Crystal record: Fe7Pt (I4/mmm)

This crystal was derived from Fe7Ni (I4/mmm) by replacing Ni by Pt.

VASP relaxed the cell in PBEsol, with PBE PAW potentials (Fe, Pt), a 450 eV cutoff, Gaussian smearing of 0.1 eV. That geometry also served for the hybrid HSE06 (our DFT code).

Computing times, on virtual CPUs of a shared AMD EPYC server
Method | k-points | One run
PBEsol (VASP) | 9×9×9 | not given
r2SCAN (our DFT code) | 9×9×9 | 74 s on 1 CPU
HSE06 (our DFT code) | 7×7×7 | 89 s on 12 CPUs
HSE12s (our DFT code) | 7×7×7 | 2.3 min on 12 CPUs
RPA@PBEsol (VASP) | n/a | not given
PBEsol+DMFT (w2dynamics) | 10×10×10 | not given
One run is the wall time to compute the 8-atom cell from scratch, at fixed geometry with those k-points, plus any analysis of its bands, orbitals and charges, which differs between methods. The RPA's time for a cell covers about twenty starts of its program, on the primitive cell and several k-meshes, which count as one run. DMFT's k-points and times are for primitive cells, which can have fewer atoms, and one run covers its bands and all the iterations of its loop.

The anisotropy is the energy with the spins across an axis, as a mean over such directions, less that with them along it. Here that axis is the crystal's main axis of symmetry. It is the spin-orbit part alone, with no dipolar or shape energy, for a perfectly ordered crystal at 0 K, from the magnetic force theorem on a finer k-mesh than the one listed (in the first method, 16×16×16). In tests on 17 metals, PBEsol gave the measured sign for 16, but came within a factor of two for only 10. HSE06 tends to make a metal's bands too wide and its moments too large, so a GGA is often nearer to measurement. Bulk Fe7Pt was computed with parallel spins. At its relaxed geometry under PBEsol, the lower of two antiparallel starts ends about 65 meV per magnetic atom higher, and no other order was tried.

Property | PBEsol | HSE06
Formation energy (eV/atom) | −0.021 | n/a
Spin moment per atom (μB) | 2.30 | 2.57
Volume per atom (Å³) | 11.80 | n/a
Magnetocrystalline anisotropy (positive for an easy axis), in meV/atom | 0.056 | n/a

It has no band gap in PBEsol, and the states at the Fermi level are mainly Fe d. It has none in HSE06 or HSE12s either. Dynamical mean-field theory (PBEsol+DMFT in w2dynamics; U = 6.6 eV and J = 0.82 eV on Fe d) describes the paramagnet at 600 K. Such results depend on U and J. The paramagnet is a bad metal, in which d electrons of Fe scatter too strongly to form quasiparticles, so it has no mass enhancement. It has unscreened d moments of up to 2.1 μB.

At 0 K, PBEsol in our DFT code finds no imaginary vibration at the zone centre, though the machine-learned potential SevenNet-0 finds it unstable, with imaginary vibration in a supercell of 64 atoms (down to 50i cm⁻¹). The RPA's numerical error is about 5 meV per atom in a crystal with a clear gap and 15 in one without (40 in a magnetic metal), or at times three times that, so it doesn't resolve smaller differences. Its formation energies count from magnetic elements whose own energies can be 0.1 to 0.2 eV per atom off. In RPA@PBEsol (VASP), at the PBEsol geometry and so with some strain energy, this crystal's formation energy from the elements is −0.116 eV/atom.

The crystal is tetragonal (I4/mmm). Its primitive cell in JSON:
{"lattice_angstrom": [[-4.043, 0.0, 0.0], [0.0, 4.043, 0.0], [2.0215, -2.0215, -5.7745]], "species": ["Fe", "Fe", "Fe", "Fe", "Fe", "Fe", "Fe", "Pt"], "fractional": [[0.0, 0.0, 0.0], [0.7507, 0.7507, 0.5015], [0.2493, 0.2493, 0.4985], [0.8691, 0.3691, 0.7381], [0.1309, 0.6309, 0.2619], [0.3691, 0.8691, 0.7381], [0.6309, 0.1309, 0.2619], [0.5, 0.5, 0.0]]}